Crystal record: Cd4Zn3Se7 (Imm2)

Cd4Zn3Se7 was derived from Cd4Zn3Te7 (Imm2; itself made from CdTe by substitution) by replacing Te by Se.

Method
PBE: plane-wave DFT (VASP), gave the structure
PET-OMAD-S+D3(BJ): machine-learned potential, relaxed for itself
TPSS: meta-GGA DFT (VASP), relaxed for itself

Computing times, on virtual CPUs of a shared server
Method | k-points | One run
PBE (VASP) | 6×6×6 | 3.9 min on 6 CPUs
TPSS (VASP) | 6×6×6 | 8.8 min on 16 CPUs
PET-OMAD-S+D3(BJ) | n/a | under 1 s on 1 CPU
One run is the wall time to compute the 14-atom cell from scratch, at fixed geometry with those k-points, plus any analysis of its bands, orbitals and charges, which differs between methods.

Structure
The crystal is orthorhombic (Imm2). Its primitive cell in POSCAR format:
Cd4Zn3Se7
1.0
0 -4.2306 0
0 0 5.9697
-14.9716 2.1153 2.9849
Zn Cd Se
3 4 7
Direct
0.0652 0.9302 0.1303
0.9348 0.0606 0.8697
0.5 0.4925 0
0.6362 0.3624 0.2723
0.2111 0.7909 0.4222
0.7889 0.2132 0.5778
0.3638 0.6347 0.7277
0.5647 0.1636 0.1295
0.1348 0.6347 0.2697
0.7127 0.0567 0.4254
0.2873 0.4821 0.5746
0.8652 0.9044 0.7303
0.4353 0.2931 0.8705
0 0.7309 0

Stability
At 0 K, PET-OMAD-S+D3(BJ) finds no imaginary vibration in a supercell of 56 atoms.

Properties
Property | PBE | PET-OMAD-S+D3(BJ) | TPSS
Band gap (eV) | 0.60 | n/a | 0.83
Formation energy (eV/atom) | −0.643 | −0.520 | n/a
Volume per atom (Å³) | 27.01 | 24.70 | 26.63
Bulk modulus (GPa) | n/a | 60 | n/a

In PBE the gap is direct; the valence edge is mainly Se p; the conduction edge is mainly Se s, Cd s and Zn s.

Experiment
The measured band gap is 2.07 eV (Mourad et al., 2010; on samples of about this composition whose sites are disordered), while PBE gives 0.60 eV.